Relaxed structures: Cs2HF

One point defect at a time was put into Cs2HF: H vacancy; Cs vacancy; Cu interstitial. The perfect cell has 28 atoms. Its lattice was held, and the atoms relaxed.

Cs2HF (R-3m), relaxed in PBEsol (GPAW):
{"group": "R-3m", "cell": {"a": 4.301, "c": 21.219}, "sites": [["Cs", "6c", 0, 0, 0.2461], ["F", "3b", 0, 0, 0.5], ["H", "3a", 0, 0, 0]]}

A neutral H vacancy in Cs2HF (R-3m), 28-atom cell, spin-polarized, relaxed in PBEsol (GPAW):
{"group": "R-3", "cell": {"a": 11.379, "c": 21.219}, "sites": [["Cs", "6c", 0, 0, 0.2456], ["Cs", "18f", 0.0437, 0.8082, 0.4195], ["Cs", "18f", 0.0491, 0.8027, 0.9102], ["F", "3b", 0, 0, 0.5], ["F", "18f", 0.0518, 0.8135, 0.1661], ["H", "18f", 0.0449, 0.8087, 0.667]]}

A neutral Cs vacancy in Cs2HF (R-3m), 28-atom cell, spin-polarized, relaxed in PBEsol (GPAW):
{"group": "R3", "cell": {"a": 11.379, "c": 21.219}, "sites": [["Cs", "3a", 0, 0, 0.4696], ["Cs", "9b", 0.0459, 0.8041, 0.6259], ["Cs", "9b", 0.0568, 0.8221, 0.1302], ["Cs", "9b", 0.1422, 0.4243, 0.9587], ["Cs", "9b", 0.1559, 0.4377, 0.4767], ["F", "3a", 0, 0, 0.2142], ["F", "9b", 0.0564, 0.7886, 0.8743], ["F", "9b", 0.1417, 0.4294, 0.2144], ["H", "3a", 0, 0, 0.7146], ["H", "9b", 0.049, 0.8118, 0.3817], ["H", "9b", 0.1265, 0.4005, 0.7186]]}

A neutral Cu interstitial in Cs2HF (R-3m), 28-atom cell, spin-polarized, relaxed in PBEsol (GPAW):
{"group": "R3", "cell": {"a": 11.379, "c": 21.219}, "sites": [["Cs", "3a", 0, 0, 0.383], ["Cs", "3a", 0, 0, 0.9376], ["Cs", "9b", 0.053, 0.801, 0.0588], ["Cs", "9b", 0.0591, 0.8145, 0.5595], ["Cs", "9b", 0.1346, 0.424, 0.892], ["Cs", "9b", 0.148, 0.4191, 0.3796], ["Cu", "3a", 0, 0, 0.8072], ["F", "3a", 0, 0, 0.6287], ["F", "9b", 0.0351, 0.8014, 0.3013], ["F", "9b", 0.1338, 0.4179, 0.6504], ["H", "3a", 0, 0, 0.1367], ["H", "9b", 0.0381, 0.8788, 0.8111], ["H", "9b", 0.1497, 0.4349, 0.1386]]}
